Relaxed structures: Hf2CSi

In Hf2CSi, every Hf atom was replaced by Ti or Nb. Each began in the structure of Hf2CSi, and the atoms and the lattice relaxed within its symmetry.

Hf2CSi (Pmmn), unstable to distortion according to a learned potential, relaxed in PBE (GPAW):
{"group": "Pmmn", "origin": 2, "cell": {"a": 3.262, "b": 5.125, "c": 7.601}, "sites": [["C", "2b", 0.25, 0.75, 0.1115], ["Hf", "2a", 0.25, 0.25, 0.0959], ["Hf", "2a", 0.25, 0.25, 0.681], ["Si", "2b", 0.25, 0.75, 0.6152]]}

Nb2CSi (Pmmn), held on the lattice of Hf2CSi, relaxed in r2SCAN (VASP):
{"group": "Pmmn", "origin": 2, "cell": {"a": 3.254, "b": 5.11, "c": 7.519}, "sites": [["C", "2b", 0.25, 0.75, 0.0992], ["Nb", "2a", 0.25, 0.25, 0.0982], ["Nb", "2a", 0.25, 0.25, 0.7131], ["Si", "2b", 0.25, 0.75, 0.601]]}

Nb2CSi (Pmmn), held on the lattice of Hf2CSi, relaxed in PBE (GPAW):
{"group": "Pmmn", "origin": 2, "cell": {"a": 3.262, "b": 5.125, "c": 7.602}, "sites": [["C", "2b", 0.25, 0.75, 0.0971], ["Nb", "2a", 0.25, 0.25, 0.0982], ["Nb", "2a", 0.25, 0.25, 0.7171], ["Si", "2b", 0.25, 0.75, 0.5975]]}
